Monoclinic ZrTa2Mo2C5 from first principles

The starting structure is that of TaC (Fm-3m), with 2/5 of the Ta replaced by Mo and 1/5 of the Ta replaced by Zr in one ordered arrangement.

How was it computed?
The geometry is from r2SCAN (VASP, 520 eV cutoff) under symmetry constraints. Values from PBEsol (GPAW) and the machine-learned potential PET-OMat-S follow a separate relaxation.

Computing times, on virtual CPUs of a shared Intel Xeon server
Method | k-points | One run
r2SCAN (VASP) | 11×11×11 | not given
r2SCAN (GPAW) | 11×11×11 | 29 min on 8 CPUs
PBEsol (GPAW) | 11×11×11 | 8.7 min on 8 CPUs
MVS (VASP) | 11×11×11 | not given
PET-OMat-S | n/a | under 1 s on 1 CPU
One run is the wall time to compute the 10-atom cell from scratch, at fixed geometry with those k-points, plus any analysis of its bands, orbitals and charges, which differs between methods.

The formation energy's elemental references include diamond-cubic C. The density of states is a broadened average over interpolated bands, and can be 20% or more from the value at the Fermi level itself. The k-mesh alone can make changes of about 3% in the density of states, so its trend here is hardly resolved.

Where are the atoms?
The crystal is monoclinic (C2/m). Its primitive cell in POSCAR format:
ZrTa2Mo2C5
1.0
0 -3.1573 0
-2.6141 1.5786 -4.5646
5.2442 1.5786 -4.5777
C Zr Mo Ta
5 1 2 2
Direct
0.6006 0.312 0.8892
0.7958 0.8919 0.6997
0 0.5 0.5
0.2042 0.1081 0.3003
0.3994 0.688 0.1108
0 0 0
0.3785 0.1595 0.5976
0.6215 0.8405 0.4024
0.1873 0.5949 0.7797
0.8127 0.4051 0.2203

What does the calculation predict?
Method | Formation energy (eV/atom) | Volume per atom (Å³) | Bulk modulus (GPa) | Density of states at E_F (states/eV per atom)
r2SCAN | −0.517 | 11.34 | n/a | 0.22
PBEsol | −0.462 | 11.04 | n/a | 0.27
PET-OMat-S | −0.434 | 11.32 | 272 | n/a

It has no band gap in r2SCAN, and the states at the Fermi level are mainly Mo d.

What is known of its stability?
At 0 K, PET-OMat-S finds it unstable, with imaginary vibration in a supercell of 80 atoms (down to 41i cm⁻¹).